Relaxed structures: S

In pure S, one S atom in 27 was replaced by Sb or Bi. All runs used one cell of 27 atoms, in which the atoms and the lattice relaxed.

Bi substituting for S in S (P3221), 1 in 27, spin-polarized, relaxed in PBE (VASP):
27
Lattice="7.7894 4.4972 -4.393 -0.0324 -8.9786 -4.4368 -7.7919 4.4613 -4.4368" pbc="T T T"
Bi -0.536 0.858 -11.793
S 0.279 -0.789 -10.003
S 2.279 3.658 -8.857
S 4.789 -0.815 -8.831
S -2.972 3.705 -8.815
S -1.123 -0.425 -8.537
S -3.1 -3.848 -7.379
S 2.101 -3.781 -7.412
S 4.803 0.645 -7.356
S 2.236 5.09 -7.356
S -2.936 5.206 -7.376
S -5.595 0.736 -7.343
S -0.341 0.97 -7.244
S -1.782 -4.568 -5.94
S 3.372 -4.425 -5.916
S 0.849 -0.052 -5.891
S 6.074 -0.073 -5.88
S -4.287 -0.038 -5.929
S 3.455 4.337 -5.855
S -1.729 4.488 -5.87
S -7.275 3.809 -4.752
S 2.119 -5.148 -4.402
S -0.407 -0.777 -4.427
S -3.049 3.726 -4.448
S 2.149 3.678 -4.39
S -0.697 0.764 -3.074
S 0.903 0.745 -1.782
